Relaxed structures: CoWP

Films of CoWP with (010) faces were cut to different thicknesses. Each has the bulk's composition, and bare surfaces. Indices refer to the conventional cell of the ordered crystal (Pnma). The in-plane lattice was held at the bulk's, and all atoms relaxed.

The (010) surface of CoWP (Pnma), 3.8 Å film, relaxed in PBE (VASP):
12
Lattice="6.7472 0 0 0 5.7856 0 0 0 14.8794" pbc="T T F"
Co 6.484 1.012 6.323
P 3.639 1.704 6.326
Co 3.637 3.905 6.323
P 6.482 4.597 6.326
W 1.376 2.847 7.045
W 1.997 5.74 7.045
W 4.75 0.046 7.835
W 5.371 2.939 7.835
P 0.265 1.189 8.553
Co 3.111 1.881 8.556
P 3.109 4.082 8.553
Co 0.263 4.773 8.556

The (010) surface of CoWP (Pnma), 5.6 Å film, relaxed in PBE (VASP):
18
Lattice="6.7472 0 0 0 5.7856 0 0 0 16.7587" pbc="T T F"
P 3.981 1.502 6.281
P 6.14 4.395 6.281
Co 6.151 0.817 6.561
Co 3.97 3.71 6.561
W 2.075 0.143 6.874
W 1.299 3.036 6.874
W 4.658 0.056 8.379
P 0.545 1.313 8.379
Co 3.162 2.038 8.379
W 5.463 2.949 8.379
P 2.828 4.206 8.379
Co 0.212 4.93 8.379
W 2.075 0.143 9.884
W 1.299 3.036 9.884
Co 6.151 0.817 10.197
Co 3.97 3.71 10.197
P 3.981 1.502 10.478
P 6.14 4.395 10.478

The (010) surface of CoWP (Pnma), 7.5 Å film, relaxed in PBE (VASP):
24
Lattice="6.7472 0 0 0 5.7856 0 0 0 18.6381" pbc="T T F"
P 4.109 1.54 6.408
P 6.012 4.433 6.408
W 2.108 0.142 6.694
Co 6.306 0.818 6.671
W 1.266 3.035 6.694
Co 3.815 3.711 6.671
W 5.585 2.745 8.282
W 4.536 5.638 8.282
P 0.842 1.323 8.433
Co 2.957 2.019 8.439
P 2.532 4.216 8.433
Co 0.416 4.912 8.439
Co 6.331 0.874 10.199
P 4.215 1.57 10.205
Co 3.79 3.767 10.199
P 5.906 4.463 10.205
W 2.211 0.147 10.356
W 1.163 3.04 10.356
W 5.481 2.751 11.945
W 4.639 5.644 11.945
Co 2.932 2.074 11.967
Co 0.441 4.967 11.967
P 0.735 1.353 12.23
P 2.638 4.245 12.23
